Relaxed structures: InB3N4

One point defect at a time was put into InB3N4: B vacancy (site 2 of 3); N vacancy (site 1 of 4); B interstitial. The perfect cell has 32 atoms. Its lattice was held, and the atoms relaxed.

InB3N4 (P3m1), relaxed in r2SCAN:
{"group": "P3m1", "cell": {"a": 2.775, "c": 9.542}, "sites": [["B", "1a", 0, 0, 0.5073], ["B", "1c", "2/3", "1/3", 0.2877], ["B", "1c", "2/3", "1/3", 0.7255], ["In", "1a", 0, 0, 0.0078], ["N", "1a", 0, 0, 0.2339], ["N", "1a", 0, 0, 0.6672], ["N", "1c", "2/3", "1/3", 0.4491], ["N", "1c", "2/3", "1/3", 0.8798]]}

InB3N4 (P3m1), relaxed in r2SCAN+D4:
{"group": "P3m1", "cell": {"a": 2.769, "c": 9.523}, "sites": [["B", "1a", 0, 0, 0.4927], ["B", "1c", "2/3", "1/3", 0.2746], ["B", "1c", "2/3", "1/3", 0.7124], ["In", "1a", 0, 0, 0.992], ["N", "1a", 0, 0, 0.3328], ["N", "1a", 0, 0, 0.7662], ["N", "1c", "2/3", "1/3", 0.1202], ["N", "1c", "2/3", "1/3", 0.5509]]}

A neutral B vacancy (site 2 of 3) in InB3N4 (P3m1), 32-atom cell, relaxed in r2SCAN:
{"group": "P3m1", "cell": {"a": 5.55, "c": 9.542}, "sites": [["B", "1a", 0, 0, 0.2756], ["B", "1c", "2/3", "1/3", 0.4969], ["B", "3d", 0.0097, 0.5048, 0.7147], ["B", "3d", 0.1639, 0.3277, 0.4968], ["B", "3d", 0.5002, 0.0005, 0.2759], ["In", "1c", "2/3", "1/3", 0.9909], ["In", "3d", 0.166, 0.332, 0.9848], ["N", "1a", 0, 0, 0.1187], ["N", "1a", 0, 0, 0.5357], ["N", "1c", "2/3", "1/3", 0.3335], ["N", "1c", "2/3", "1/3", 0.7685], ["N", "3d", 0.0036, 0.5018, 0.1203], ["N", "3d", 0.1668, 0.3337, 0.3316], ["N", "3d", 0.1847, 0.3694, 0.7693], ["N", "3d", 0.5002, 0.0004, 0.5516]]}

A neutral B vacancy (site 2 of 3) in InB3N4 (P3m1), 32-atom cell, relaxed in PBEsol:
{"group": "P3m1", "cell": {"a": 5.512, "c": 9.578}, "sites": [["B", "1a", 0, 0, 0.277], ["B", "1c", "2/3", "1/3", 0.4975], ["B", "3d", 0.0078, 0.5039, 0.7148], ["B", "3d", 0.1637, 0.3275, 0.4974], ["B", "3d", 0.5, 0, 0.2772], ["In", "1c", "2/3", "1/3", 0.99], ["In", "3d", 0.166, 0.332, 0.9832], ["N", "1a", 0, 0, 0.1197], ["N", "1a", 0, 0, 0.5352], ["N", "1c", "2/3", "1/3", 0.3337], ["N", "1c", "2/3", "1/3", 0.7669], ["N", "3d", 0.004, 0.502, 0.1212], ["N", "3d", 0.1671, 0.3342, 0.3318], ["N", "3d", 0.1834, 0.3668, 0.7681], ["N", "3d", 0.5003, 0.0005, 0.5513]]}

A neutral B vacancy (site 2 of 3) in InB3N4 (P3m1), 32-atom cell, relaxed in r2SCAN+D4:
{"group": "P3m1", "cell": {"a": 5.537, "c": 9.523}, "sites": [["B", "1a", 0, 0, 0.2759], ["B", "1c", "2/3", "1/3", 0.4969], ["B", "3d", 0.0094, 0.5047, 0.7144], ["B", "3d", 0.1639, 0.3278, 0.4969], ["B", "3d", 0.5003, 0.0005, 0.2761], ["In", "1c", "2/3", "1/3", 0.9909], ["In", "3d", 0.1659, 0.3319, 0.9848], ["N", "1a", 0, 0, 0.1189], ["N", "1a", 0, 0, 0.5361], ["N", "1c", "2/3", "1/3", 0.3335], ["N", "1c", "2/3", "1/3", 0.7684], ["N", "3d", 0.0036, 0.5018, 0.1204], ["N", "3d", 0.1668, 0.3336, 0.3317], ["N", "3d", 0.1844, 0.3688, 0.7692], ["N", "3d", 0.5002, 0.0004, 0.5514]]}

A neutral N vacancy (site 1 of 4) in InB3N4 (P3m1), 32-atom cell, relaxed in r2SCAN:
{"group": "P3m1", "cell": {"a": 5.55, "c": 9.542}, "sites": [["B", "1a", 0, 0, 0.4918], ["B", "1b", "1/3", "2/3", 0.3189], ["B", "1b", "1/3", "2/3", 0.7137], ["B", "3d", 0.3236, 0.1618, 0.2717], ["B", "3d", 0.3333, 0.1666, 0.7109], ["B", "3d", 0.5025, 0.005, 0.4955], ["In", "1a", 0, 0, 0.9897], ["In", "3d", 0.0183, 0.5092, 0.9917], ["N", "1a", 0, 0, 0.3314], ["N", "1a", 0, 0, 0.7564], ["N", "1b", "1/3", "2/3", 0.5504], ["N", "3d", 0.0098, 0.5049, 0.3319], ["N", "3d", 0.3357, 0.1679, 0.5467], ["N", "3d", 0.338, 0.169, 0.1213], ["N", "3d", 0.5016, 0.0033, 0.7615]]}

A neutral N vacancy (site 1 of 4) in InB3N4 (P3m1), 32-atom cell, relaxed in PBEsol:
{"group": "P3m1", "cell": {"a": 5.512, "c": 9.578}, "sites": [["B", "1a", 0, 0, 0.3181], ["B", "1a", 0, 0, 0.7137], ["B", "1c", "2/3", "1/3", 0.4925], ["B", "3d", 0.0001, 0.5, 0.7109], ["B", "3d", 0.1688, 0.3377, 0.4959], ["B", "3d", 0.5042, 0.0084, 0.2732], ["In", "1c", "2/3", "1/3", 0.9889], ["In", "3d", 0.1584, 0.3168, 0.9911], ["N", "1a", 0, 0, 0.5496], ["N", "1c", "2/3", "1/3", 0.332], ["N", "1c", "2/3", "1/3", 0.7555], ["N", "3d", 0.002, 0.501, 0.5464], ["N", "3d", 0.0042, 0.5021, 0.1223], ["N", "3d", 0.1627, 0.3253, 0.3317], ["N", "3d", 0.168, 0.336, 0.7601]]}

A neutral N vacancy (site 1 of 4) in InB3N4 (P3m1), 32-atom cell, relaxed in r2SCAN+D4:
{"group": "P3m1", "cell": {"a": 5.537, "c": 9.523}, "sites": [["B", "1a", 0, 0, 0.3188], ["B", "1a", 0, 0, 0.7136], ["B", "1c", "2/3", "1/3", 0.4919], ["B", "3d", 0.1692, 0.3384, 0.4956], ["B", "3d", 0.5001, 0.0002, 0.7109], ["B", "3d", 0.5047, 0.0094, 0.2718], ["In", "1c", "2/3", "1/3", 0.9898], ["In", "3d", 0.1574, 0.3148, 0.9915], ["N", "1a", 0, 0, 0.5503], ["N", "1c", "2/3", "1/3", 0.3314], ["N", "1c", "2/3", "1/3", 0.7564], ["N", "3d", 0.0024, 0.5012, 0.5466], ["N", "3d", 0.0049, 0.5025, 0.1213], ["N", "3d", 0.1619, 0.3238, 0.3318], ["N", "3d", 0.1684, 0.3368, 0.7616]]}

A neutral B interstitial in InB3N4 (P3m1), 32-atom cell, relaxed in r2SCAN:
33
Lattice="5.5504 0 0 -2.7752 4.8068 0 0 0 9.5419" pbc="T T T"
N 0.016 3.208 1.146
N 1.289 0.738 1.325
N 4.297 0.737 1.319
N 2.792 3.343 1.319
B 0.018 0.004 1.62
B 0.016 3.207 2.593
B 1.522 0.873 2.735
B 4.06 0.872 2.732
B 2.79 3.07 2.732
N 0.015 0.003 3.219
N 2.792 0.021 3.203
N 1.42 2.398 3.203
N 4.162 2.397 3.202
B 0.015 0.003 4.729
B 2.791 0.007 4.711
B -1.376 2.404 4.711
B 1.407 2.405 4.711
N 1.433 0.821 5.184
N 4.149 0.821 5.183
N 0.016 3.207 5.208
N 2.791 3.173 5.183
B 1.42 0.813 6.695
B 4.162 0.812 6.695
B 2.79 3.189 6.695
B 0.017 3.208 6.76
N 0.014 0.002 6.934
N -1.362 2.412 7.215
N 1.394 2.413 7.213
N 0.017 4.798 7.213
In 0.019 0.005 8.898
In 2.79 0.045 9.507
In 1.44 2.384 9.507
In 4.143 2.386 9.504

A neutral B interstitial in InB3N4 (P3m1), 32-atom cell, relaxed in PBEsol:
33
Lattice="5.5116 0 0 -2.7558 4.7732 0 0 0 9.5776" pbc="T T T"
N 0.016 3.185 1.171
N 1.289 0.738 1.329
N 4.254 0.738 1.33
N 2.772 3.306 1.33
B 0.015 0.003 1.579
B 0.016 3.185 2.628
B 1.498 0.859 2.755
B 4.045 0.859 2.756
B 2.772 3.065 2.756
N 0.016 0.003 3.226
N 2.772 0.012 3.221
N -1.37 2.385 3.221
N 1.402 2.385 3.221
B 2.772 0.006 4.733
B -1.364 2.388 4.733
B 1.396 2.388 4.733
B 0.016 0.003 4.759
N 1.424 0.816 5.197
N 4.12 0.816 5.197
N 0.016 3.185 5.233
N 2.772 3.15 5.197
B 1.413 0.81 6.719
B 4.131 0.81 6.719
B 2.772 3.163 6.719
B 0.016 3.185 6.791
N 0.016 0.003 6.937
N -1.356 2.393 7.233
N 1.388 2.393 7.233
N 0.016 4.77 7.233
In 0.015 0.003 8.897
In 2.772 0.037 9.543
In 1.423 2.373 9.543
In 4.12 2.373 9.544
